Computed properties of Te3MoO12 (Cmmm)

This crystal was built from W3MoO12 (Cmmm; itself made from WO3 by substitution) by replacing W by Te.

Method
LDA: plane-wave DFT (VASP), gave the structure
PET-OMat-S: machine-learned potential, relaxed for itself

Computing times, on virtual CPUs of a shared server
Method | k-points | One run
LDA (VASP) | 5×5×9 | 2.8 min on 6 CPUs
PET-OMat-S | n/a | under 1 s on 1 CPU
One run is the wall time to compute the 16-atom cell from scratch, at fixed geometry with those k-points, plus any analysis of its bands, orbitals and charges, which differs between methods.

A machine-learned potential finds that this structure, once disturbed, distorts and gains at least 88 meV per atom. The density of states is a broadened average over interpolated bands, and can be 20% or more from the value at the Fermi level itself. The orbitals' densities at the program's own Fermi level add up to more than the LDA density of states. Two such values in three are over 10% too low, and some by half.

Structure
The crystal is orthorhombic (Cmmm). Its primitive cell in extended XYZ format, in Å:
16
Lattice="0 3.7631 -7.5269 0 3.7631 7.5269 3.7648 0 0" pbc="T T T"
O 0 1.882 -3.763
O 0 3.763 -1.886
O 1.882 3.763 -3.832
O 0 1.877 0
O 0 3.763 1.886
O 1.882 3.763 0
O 0 1.882 3.763
O 0 3.763 5.658
O 1.882 3.763 3.832
O 0 5.649 0
O 0 3.763 -5.658
O 1.882 0 0
Mo 0 0 0
Te 0 3.763 -3.764
Te 0 3.763 0
Te 0 3.763 3.764

Stability
At 0 K, PET-OMat-S finds it unstable, with imaginary vibration at the zone centre (down to 315i cm⁻¹).

Properties
Formation energy (eV/atom): LDA gives −1.356
Volume per atom (Å³): LDA gives 13.33, PET-OMat-S gives 13.93
Density of states within 0.4 eV of E_F (states/eV per atom): LDA gives 0.09

It has no band gap in LDA, and the states at the Fermi level are mainly O p.